Relaxed structures: Ge

Films of Ge with (111) faces were cut to different thicknesses. Hydrogen caps every broken bond. The in-plane lattice was held at the bulk's, and all atoms relaxed.

The (111) surface of Ge (Fd-3m), 6.5 Å film, hydrogen-capped, relaxed in PBEsol (GPAW):
6
Lattice="4.021 0 0 -2.0105 3.4823 0 0 0 20.213" pbc="T T F"
H 2.011 1.161 6.539
Ge 2.011 1.161 8.105
Ge 0 0 8.885
Ge 0 0 11.328
Ge 0 2.322 12.108
H 0 2.322 13.674

The (111) surface of Ge (Fd-3m), 9.8 Å film, hydrogen-capped, relaxed in PBEsol (GPAW):
8
Lattice="4.021 0 0 -2.0105 3.4823 0 0 0 23.4873" pbc="T T F"
H 2.011 1.161 6.536
Ge 2.011 1.161 8.104
Ge 0 0 8.885
Ge 0 0 11.335
Ge 0 2.322 12.153
Ge 0 2.322 14.603
Ge 2.011 1.161 15.383
H 2.011 1.161 16.951
